WPtAl2 (P4/mmm)

WPtAl2 was modelled from RuPtAl2 (P4/mmm) by replacing Ru by W.

Structure relaxed by PBEsol in our DFT code. Relaxed separately: r2SCAN (our DFT code).

Computing times, on virtual CPUs of a shared AMD EPYC server
Method | k-points | One run
PBEsol (our DFT code) | 9×9×12 | 25 s on 1 CPU
r2SCAN (our DFT code) | 9×9×12 | 29 s on 1 CPU
mTASK (VASP) | 9×9×12 | not given
RPA@r2SCAN (VASP) | n/a | not given
One run is the wall time to compute the 4-atom cell from scratch, at fixed geometry with those k-points, plus any analysis of its bands, orbitals and charges, which differs between methods. The RPA's time for a cell covers about twenty starts of its program, on the primitive cell and several k-meshes, which count as one run.

A machine-learned potential finds that this structure, once disturbed, distorts and gains at least 6 meV per atom. The plasma energy is the unscreened one, from the bands' slopes on the Fermi surface, which was sampled on a fine grid of its own, and not on the k-mesh. It is not the plasmon's energy, which is shifted by transitions between bands. Among metals that have been measured, Drude fits to optical data mostly come within 10% of such values for simple and noble metals. They are up to about 40% lower for transition metals and their compounds, and lower still for strongly correlated ones. The mean over directions is a root mean square. Spin-orbit coupling can matter with Pt and W: in tests on metals with 5d elements, it lowered the plasma energy by 5% typically and 17% at most. The product ρλ of resistivity and mean free path follows from the Fermi surface alone, which was sampled on a fine grid of its own, and not on the k-mesh. It assumes one mean free path λ for all electrons, and gives neither ρ nor λ by itself. The smaller it is, the less resistivity a thin film's or wire's surfaces add. As a guide to real films it is rough: among metals that have been measured, fits to resistivity against thickness match it for some, and are larger for most, at times tenfold. The mean over directions is a harmonic one. Spin-orbit coupling can matter with Pt and W: in tests on W and Pt, it raised ρλ by 10 to 25%.

The crystal is tetragonal (P4/mmm). Its primitive cell in JSON:
{"lattice_angstrom": [[4.4106, 0.0, 0.0], [0.0, 4.4106, 0.0], [0.0, 0.0, 2.9747]], "species": ["Al", "Al", "W", "Pt"], "fractional": [[0.0, 0.5, 0.5], [0.5, 0.0, 0.5], [0.0, 0.0, 0.0], [0.5, 0.5, 0.0]]}

Property | PBEsol | r2SCAN
Formation energy (eV/atom) | −0.420 | −0.451
Volume per atom (Å³) | 14.47 | 14.56
Drude plasma energy (mean over directions), in eV | 6.44 | 6.60
Resistivity times mean free path, ρλ (mean over directions), in 10⁻¹⁶ Ω m² | 8.8 | 9.0

It has no band gap in PBEsol, and the states at the Fermi level are mainly W d.

At 0 K, PBEsol finds no imaginary vibration at the zone centre. The RPA's numerical error is about 5 meV per atom in a crystal with a clear gap and 15 in one without, or at times three times that, so it doesn't resolve smaller differences. In RPA@r2SCAN (VASP), at the PBEsol geometry and so with some strain energy, this crystal's formation energy from the elements is −0.428 eV/atom.